Crystal record: Au8Ge (I4/mmm)

The starting structure is a calculated one from the Alexandria database (agm003300038).

The geometry is from r2SCAN (500 eV cutoff) under symmetry constraints. Values from PBEsol and r2SCAN+rVV10+SOC follow a separate relaxation.

Computing times, on virtual CPUs of a shared AMD EPYC server
Method | k-points | One run
r2SCAN | 8×8×8 | 81 s on 1 CPU
PBEsol | 8×8×8 | 48 s on 1 CPU
r2SCAN+rVV10+SOC | 8×8×8 | 82 s on 2 CPUs
HSE06 | 8×8×8 | 44 s on 16 CPUs
One run is the wall time to compute the 9-atom cell from scratch, at fixed geometry with those k-points, plus any analysis of its bands, orbitals and charges, which differs between methods.

The density of states is a broadened average over interpolated bands, and can be 20% or more from the value at the Fermi level itself.

The crystal is tetragonal (I4/mmm). Its primitive cell in extended XYZ format, in Å:
9
Lattice="-4.4664 4.4664 1.9887 4.4664 -4.4664 1.9887 4.4664 4.4664 -1.9887" pbc="T T T"
Ge 0 0 0
Au 2.989 2.989 0
Au 1.477 1.477 1.989
Au 1.477 -1.477 1.989
Au -1.477 1.477 1.989
Au 2.98 0 0
Au 5.952 0 0
Au 0 2.98 0
Au 0 5.952 0

Formation energy (eV/atom): r2SCAN gives 0.072, PBEsol gives 0.031, r2SCAN+rVV10+SOC gives 0.074
Volume per atom (Å³): r2SCAN gives 17.63, PBEsol gives 17.12, r2SCAN+rVV10+SOC gives 17.17
Bulk modulus (GPa): r2SCAN gives 139, PBEsol gives 157
Density of states at E_F (states/eV per atom): r2SCAN gives 0.29, PBEsol gives 0.32, r2SCAN+rVV10+SOC gives 0.31
Shear modulus (GPa): r2SCAN gives 9, PBEsol gives 14
Highest phonon at Γ (cm⁻¹): PBEsol gives 127

It has no band gap in r2SCAN. It has none in HSE06 either. With 10×10×10 k-points in place of 8×8×8, r2SCAN gives a density of states at E_F of 0.34 states/eV per atom.

At 0 K, PBEsol finds no imaginary vibration at the zone centre. In r2SCAN it is unstable against its elements.